Computed properties of W2V3P5 (P-6m2)

W2V3P5 was modelled from W2Mo3P5 (P-6m2; itself made from MoP by substitution) by replacing Mo by V.

The geometry is from PBEsol (GPAW, 500 eV cutoff) under symmetry constraints. Values from the machine-learned potential PET-OMat-S follow a separate relaxation.

Computing times, on virtual CPUs of a shared server
Method | k-points | One run
PBEsol (GPAW) | 11×11×2 | 2.3 min on 2 CPUs
PET-OMat-S | n/a | under 1 s on 1 CPU
One run is the wall time to compute the 10-atom cell from scratch, at fixed geometry with those k-points, plus any analysis of its bands, orbitals and charges, which differs between methods.

The density of states is a broadened average over interpolated bands, and can be 20% or more from the value at the Fermi level itself. The formation energy's elemental references include orthorhombic P.

Formation energy (eV/atom): PBEsol gives −0.772, PET-OMat-S gives −0.676
Volume per atom (Å³): PBEsol gives 13.56, PET-OMat-S gives 13.85
Bulk modulus (GPa): PET-OMat-S gives 188
Density of states at E_F (states/eV per atom): PBEsol gives 0.52

It has no band gap in PBEsol, and the states at the Fermi level are mainly V d and W d.

At 0 K, PET-OMat-S finds no imaginary vibration in a supercell of 40 atoms.

The crystal is hexagonal (P-6m2). Its primitive cell in fractional coordinates:
a, b, c = 3.155, 3.155, 15.734 Å; α, β, γ = 90°, 90°, 120°
P 0.3333 0.6667 0.8049
P 0.3333 0.6667 0
P 0.3333 0.6667 0.1951
P 0.3333 0.6667 0.403
P 0.3333 0.6667 0.597
V 0 0 0.9018
V 0 0 0.0982
V 0 0 0.5
W 0 0 0.7009
W 0 0 0.2991